Crystal record: Ti4SiC3 (Pm-3m)

This crystal was built from TiC (Fm-3m) by replacing 25% of the C by Si in an ordered pattern.

How was it computed?
We optimised the atoms and lattice with plane-wave r2SCAN in our DFT code, keeping the symmetry. For comparison we relaxed it with the hybrid HSE06 (our DFT code) and PBEsol (our DFT code).

Computing times, on virtual CPUs of a shared AMD EPYC server
Method | k-points | One run
r2SCAN (our DFT code) | 9×9×9 | 20 s on 1 CPU
r2SCAN (VASP) | 9×9×9 | not given
PBEsol (our DFT code) | 9×9×9 | 14 s on 1 CPU
HSE06 (our DFT code) | 7×7×7 | 29 s on 4 CPUs
RPA@r2SCAN (VASP) | n/a | not given
One run is the wall time to compute the 8-atom cell from scratch, at fixed geometry with those k-points, plus any analysis of its bands, orbitals and charges, which differs between methods. The RPA's time for a cell covers about twenty starts of its program, on the primitive cell and several k-meshes, which count as one run.

The formation energy's elemental references include diamond-cubic C. HSE06 tends to make a metal's bands too wide and its moments too large, so a GGA is often nearer to measurement. The density of states is a broadened average over interpolated bands, and can be 20% or more from the value at the Fermi level itself.

What does the calculation predict?
Property | Method and value
Formation energy (eV/atom) | r2SCAN gives −0.525, HSE06 gives −0.508, PBEsol gives −0.451
Volume per atom (Å³) | r2SCAN gives 11.67, HSE06 gives 11.48, PBEsol gives 11.38
Bulk modulus (GPa) | HSE06 gives 212, PBEsol gives 206
Density of states within 0.4 eV of E_F (states/eV per atom) | r2SCAN gives 0.17, HSE06 gives 0.11, PBEsol gives 0.21
Shear modulus (GPa) | HSE06 gives 139, PBEsol gives 125
Debye temperature from elasticity (K) | HSE06 gives 801, PBEsol gives 760

It has no band gap in r2SCAN, and the states at the Fermi level are mainly Ti d and C p. It has none in HSE06 either.

What has been measured?
A sample of this composition has been made, with a cell that fits P63/mmc (Magnuson et al., 2006).

What is known of its stability?
At 0 K, r2SCAN finds no imaginary vibration at the zone centre. Its r2SCAN energy of mixing from TiC and TiSi in the Fm-3m structure is +375 meV/atom. The RPA's numerical error is about 5 meV per atom in a crystal with a clear gap and 15 in one without, or at times three times that, so it doesn't resolve smaller differences. In RPA@r2SCAN (VASP), at the r2SCAN geometry, this crystal's formation energy from the elements is −0.379 eV/atom, and its energy of mixing from TiC and TiSi in the Fm-3m structure is 377.2 meV/atom.

Where are the atoms?
The crystal is cubic (Pm-3m). Its primitive cell in extended XYZ format, in Å:
8
Lattice="0 -4.5365 0 -4.5365 0 0 0 0 -4.5365" pbc="T T T"
Si -2.268 -2.268 -2.268
C 0 -2.268 0
C -2.268 0 0
C 0 0 -2.268
Ti 0 0 0
Ti -2.268 0 -2.268
Ti 0 -2.268 -2.268
Ti -2.268 -2.268 0